Relaxed structures: SrSiV2O8

One point defect at a time was put into SrSiV2O8: O vacancy (3-fold site); Cu interstitial. The perfect cell has 36 atoms. Its lattice was held, and the atoms relaxed.

SrSiV2O8 (P-3), relaxed in r2SCAN:
{"group": "P-3", "cell": {"a": 5.292, "c": 6.595}, "sites": [["O", "2d", "1/3", "2/3", 0.0135], ["O", "6g", 0.1473, 0.307, 0.3386], ["Si", "1b", 0, 0, 0.5], ["Sr", "1a", 0, 0, 0], ["V", "2d", "1/3", "2/3", 0.2625]]}

SrSiV2O8 (P-3), relaxed in r2SCAN+D3(BJ):
{"group": "P-3", "cell": {"a": 5.147, "c": 6.66}, "sites": [["O", "2d", "1/3", "2/3", 0.0214], ["O", "6g", 0.0796, 0.305, 0.3408], ["Si", "1b", 0, 0, 0.5], ["Sr", "1a", 0, 0, 0], ["V", "2d", "1/3", "2/3", 0.2682]]}

A neutral O vacancy (3-fold site) in SrSiV2O8 (P-3), 36-atom cell, spin-polarized, relaxed in r2SCAN:
35
Lattice="-2.6459 -4.5829 6.5954 5.2919 0 6.5954 -2.6459 4.5829 6.5954" pbc="T T T"
Si -0.015 -0.076 3.341
O -1.17 0.737 4.401
O 0.103 -1.262 4.514
O 1.803 1.031 5.923
Sr -2.513 4.451 6.559
Sr -0.254 0.007 6.735
O -0.132 3.111 6.726
O -2.612 -2.351 7.212
V 2.736 -1.468 8.348
V 0.042 3.069 8.356
V -2.608 -1.744 8.752
O 1.25 -0.766 8.816
O 4.116 -0.386 8.77
O 0.136 1.422 8.834
O -1.204 -0.628 8.903
O -1.43 3.777 8.939
O -1.792 -3.192 9.874
Si 0.023 -0.032 9.919
O 1.439 -3.846 10.9
O 1.304 0.713 10.902
O -3.993 0.743 11.04
O -1.134 0.86 10.957
O 2.64 3.19 11.007
V -0.18 -3.096 11.092
O 0.032 -1.3 11.074
V 2.67 1.531 11.467
V -2.563 1.578 11.52
O 2.632 1.407 13.12
O -2.463 1.513 13.148
Sr 0.077 0.182 13.223
O 0.154 2.972 13.321
O -1.184 -0.598 15.362
O 1.233 -0.75 15.547
O 0.209 1.504 15.507
Si 0.031 0.038 16.523

A neutral O vacancy (3-fold site) in SrSiV2O8 (P-3), 36-atom cell, spin-polarized, relaxed in PBEsol:
35
Lattice="-2.6464 -4.5837 6.5569 5.2928 0 6.5569 -2.6464 4.5837 6.5569" pbc="T T T"
Si -0.009 -0.076 3.334
O -1.18 0.728 4.376
O 0.125 -1.257 4.521
O 1.842 1.056 5.913
Sr -2.502 4.417 6.529
Sr -0.237 0.091 6.687
O -0.157 3.078 6.667
O -2.625 -2.412 7.202
V 2.739 -1.467 8.286
V 0.047 3.077 8.298
V -2.591 -1.753 8.712
O 4.133 -0.413 8.714
O -1.184 -0.659 8.81
O 1.261 -0.737 8.758
O 0.116 1.431 8.792
O -1.41 3.816 8.888
O -1.786 -3.171 9.851
Si 0.026 -0.028 9.852
O 1.395 -3.861 10.813
O 1.277 0.718 10.869
O -1.171 0.822 10.874
O 2.637 3.194 10.939
V -0.187 -3.087 11.023
O 0.03 -1.314 11.013
O -4.035 0.762 10.994
V 2.663 1.536 11.404
V -2.579 1.573 11.465
Sr 0.046 0.245 13.132
O 2.642 1.429 13.06
O -2.445 1.471 13.092
O 0.163 2.974 13.216
O -1.153 -0.619 15.233
O 0.191 1.495 15.396
O 1.267 -0.75 15.456
Si 0.034 0.038 16.416

A neutral Cu interstitial in SrSiV2O8 (P-3), 36-atom cell, spin-polarized, relaxed in r2SCAN:
{"group": "R3", "cell": {"a": 9.166, "c": 19.786}, "sites": [["Cu", "3a", 0, 0, 0.5717], ["O", "3a", 0, 0, 0.0062], ["O", "3a", 0, 0, 0.3365], ["O", "3a", 0, 0, 0.6719], ["O", "9b", 0.0004, 0.3291, 0.9928], ["O", "9b", 0.0367, 0.5385, 0.5536], ["O", "9b", 0.0382, 0.5298, 0.8849], ["O", "9b", 0.0595, 0.5447, 0.2198], ["O", "9b", 0.1687, 0.6992, 0.7789], ["O", "9b", 0.1702, 0.7004, 0.1105], ["O", "9b", 0.173, 0.7037, 0.4481], ["Si", "9b", 0.0035, 0.669, 0.1665], ["Sr", "9b", 0.0013, 0.6601, 0.6662], ["V", "3a", 0, 0, 0.0891], ["V", "3a", 0, 0, 0.4194], ["V", "3a", 0, 0, 0.7568], ["V", "9b", 0.0009, 0.3374, 0.5764]]}

A neutral Cu interstitial in SrSiV2O8 (P-3), 36-atom cell, spin-polarized, relaxed in PBEsol:
{"group": "R3", "cell": {"a": 9.167, "c": 19.671}, "sites": [["Cu", "3a", 0, 0, 0.5724], ["O", "3a", 0, 0, 0.0035], ["O", "3a", 0, 0, 0.3368], ["O", "3a", 0, 0, 0.6712], ["O", "9b", 0.0083, 0.3405, 0.9935], ["O", "9b", 0.0361, 0.5356, 0.5535], ["O", "9b", 0.0415, 0.5315, 0.8847], ["O", "9b", 0.0598, 0.5462, 0.2219], ["O", "9b", 0.168, 0.6989, 0.777], ["O", "9b", 0.1703, 0.7008, 0.1113], ["O", "9b", 0.1734, 0.7054, 0.4482], ["Si", "9b", 0.0006, 0.6649, 0.8326], ["Sr", "9b", 0.0176, 0.672, 0.9994], ["V", "3a", 0, 0, 0.0868], ["V", "3a", 0, 0, 0.4208], ["V", "3a", 0, 0, 0.7567], ["V", "9b", 0.002, 0.3336, 0.9101]]}

A neutral Cu interstitial in SrSiV2O8 (P-3), 36-atom cell, spin-polarized, relaxed in r2SCAN+D3(BJ):
{"group": "R3", "cell": {"a": 8.914, "c": 19.979}, "sites": [["Cu", "3a", 0, 0, 0.572], ["O", "3a", 0, 0, 0.0071], ["O", "3a", 0, 0, 0.3386], ["O", "3a", 0, 0, 0.6733], ["O", "9b", 0.0011, 0.3341, 0.9916], ["O", "9b", 0.055, 0.5476, 0.5532], ["O", "9b", 0.0579, 0.5407, 0.884], ["O", "9b", 0.0721, 0.5525, 0.2196], ["O", "9b", 0.178, 0.7198, 0.7789], ["O", "9b", 0.1781, 0.7188, 0.1114], ["O", "9b", 0.1819, 0.7228, 0.4486], ["Si", "9b", 0.0007, 0.665, 0.8328], ["Sr", "9b", 0.0083, 0.6723, 0.9997], ["V", "3a", 0, 0, 0.0893], ["V", "3a", 0, 0, 0.421], ["V", "3a", 0, 0, 0.7574], ["V", "9b", 0.0003, 0.3367, 0.5757]]}
